Relaxed structures: AuAgGa4

Biaxial strain was applied to AuAgGa4 in the (010) plane. Positive strain is tensile. Indices refer to the conventional cell of the ordered crystal (Pmn21). The atoms and the rest of the lattice relaxed, so that the only stress is the imposed one.

AuAgGa4 (Pmn21), -0.8% biaxial strain in the (010) plane, relaxed in PBEsol (GPAW):
{"group": "Pmn2_1", "cell": {"a": 3.537, "b": 7.071, "c": 8.379}, "sites": [["Ag", "2a", 0, 0.9939, 0.6542], ["Au", "2a", 0, 0.4977, 0.8446], ["Ga", "2a", 0, 0.1195, 0.939], ["Ga", "2a", 0, 0.1992, 0.3615], ["Ga", "2a", 0, 0.6233, 0.5577], ["Ga", "2a", 0, 0.6971, 0.143]]}

AuAgGa4 (Pmn21), +0.8% biaxial strain in the (010) plane, relaxed in PBEsol (GPAW):
{"group": "Pmn2_1", "cell": {"a": 3.594, "b": 6.951, "c": 8.514}, "sites": [["Ag", "2a", 0, 0.9921, 0.6579], ["Au", "2a", 0, 0.4951, 0.8406], ["Ga", "2a", 0, 0.1141, 0.9434], ["Ga", "2a", 0, 0.2002, 0.3632], ["Ga", "2a", 0, 0.619, 0.5533], ["Ga", "2a", 0, 0.6979, 0.1416]]}

AuAgGa4 (Pmn21), +1.6% biaxial strain in the (010) plane, relaxed in PBEsol (GPAW):
{"group": "Pmn2_1", "cell": {"a": 3.622, "b": 6.895, "c": 8.582}, "sites": [["Ag", "2a", 0, 0.9903, 0.6594], ["Au", "2a", 0, 0.4943, 0.8388], ["Ga", "2a", 0, 0.1118, 0.9451], ["Ga", "2a", 0, 0.2005, 0.3639], ["Ga", "2a", 0, 0.6163, 0.551], ["Ga", "2a", 0, 0.6986, 0.1418]]}

AuAgGa4 (Pmn21), +1.6% biaxial strain in the (010) plane, other dimensions held, relaxed in PBEsol (GPAW):
{"group": "Pmn2_1", "cell": {"a": 3.622, "b": 7.005, "c": 8.582}, "sites": [["Ag", "2a", 0, 0.9893, 0.6577], ["Au", "2a", 0, 0.4946, 0.8402], ["Ga", "2a", 0, 0.1139, 0.9428], ["Ga", "2a", 0, 0.2016, 0.3639], ["Ga", "2a", 0, 0.6172, 0.5525], ["Ga", "2a", 0, 0.6992, 0.1429]]}
